Tetragonal BaRhIrSn2 from first principles

The starting structure is a calculated one from the Open Quantum Materials Database.

The geometry is from r2SCAN (VASP, 520 eV cutoff) under symmetry constraints. Single-point runs followed with the hybrid HSE06 (our DFT code). Values from PBEsol (VASP) and the machine-learned potential SevenNet-l3i5 follow a separate relaxation.

Computing times, on virtual CPUs of a shared AMD EPYC server
Method | k-points | One run
r2SCAN (VASP) | 6×6×3 | not given
PBEsol (VASP) | 6×6×3 | not given
MS-B86bl (VASP) | 6×6×3 | not given
SCAN (VASP) | 6×6×3 | not given
HSE06 (our DFT code) | 6×6×3 | 62 s on 6 CPUs
HISS (our DFT code) | 6×6×3 | 57 s on 6 CPUs
SevenNet-l3i5 | n/a | under 1 s on 1 CPU
PBEsol+DMFT (w2dynamics) | 8×8×4 | not given
One run is the wall time to compute the 10-atom cell from scratch, at fixed geometry with those k-points, plus any analysis of its bands, orbitals and charges, which differs between methods. DMFT's k-points and times are for primitive cells, which can have fewer atoms, and one run covers its bands and all the iterations of its loop.

Optical values are for the mean permittivity over polarisations, from direct transitions, broadened by 0.1 eV or more, and lack excitons, local fields and phonons. They have a k-mesh of their own (10×10×6), which can leave them a few per cent off. Free electrons have Gaussian fillings of 0.2 eV here, and an assumed damping of 0.1 eV. In tests on known metals, the reflectance of orange or red light was typically 5 points off, but up to 30 in coloured ones such as copper and gold. In tests on known crystals, the index and extinction at 193 nm were typically 0.1 off, and at times 0.6. HSE06 tends to make a metal's bands too wide and its moments too large, so a GGA is often nearer to measurement. The density of states is a broadened average over interpolated bands, and can be 20% or more from the value at the Fermi level itself. A review of the runs doubts the density of states from r2SCAN (VASP), PBEsol (VASP), MS-B86bl (VASP), SCAN (VASP), HSE06 (our DFT code) and HISS (our DFT code), as the k-mesh, or the interpolation on it, may be too coarse.

The crystal is tetragonal (P4/nmm). Its primitive cell in extended XYZ format, in Å:
10
Lattice="4.6777 0 0 0 4.6777 0 0 0 10.6875" pbc="T T T"
Rh 0 0 0
Rh 2.339 2.339 0
Sn 0 0 5.344
Sn 2.339 2.339 5.344
Sn 2.339 0 9.393
Sn 0 2.339 1.295
Ba 2.339 0 2.61
Ba 0 2.339 8.077
Ir 2.339 0 6.699
Ir 0 2.339 3.989

Property | Method and value
Formation energy (eV/atom) | r2SCAN gives −0.589, PBEsol gives −0.533, SevenNet-l3i5 gives −0.520
Volume per atom (Å³) | r2SCAN gives 23.39, PBEsol gives 22.77, SevenNet-l3i5 gives 23.94
Reflectance at 589 nm (%) | r2SCAN gives 55.7, PBEsol gives 55.9
Refractive index at 589 nm | r2SCAN gives 2.34, PBEsol gives 2.36
Extinction coefficient at 193 nm | r2SCAN gives 1.64, PBEsol gives 1.79
Bulk modulus (GPa) | SevenNet-l3i5 gives 87
Density of states at E_F (states/eV per atom) | r2SCAN gives 0.62, HSE06 gives 0.49, PBEsol gives 0.66

It has no band gap in r2SCAN. It has none in HSE06 or HISS either. With 8×8×4 k-points in place of 6×6×3, r2SCAN gives a density of states at E_F of 0.71 states/eV per atom. Dynamical mean-field theory (PBEsol+DMFT in w2dynamics; U = 4.5 eV and J = 0.67 eV on Rh d) describes the paramagnet at 600 K. Such results depend on U and J. The paramagnet is a Fermi liquid. It has a mass enhancement of 1.1 and no large unscreened d moment.

At 0 K, SevenNet-l3i5 finds no imaginary vibration in a supercell of 40 atoms.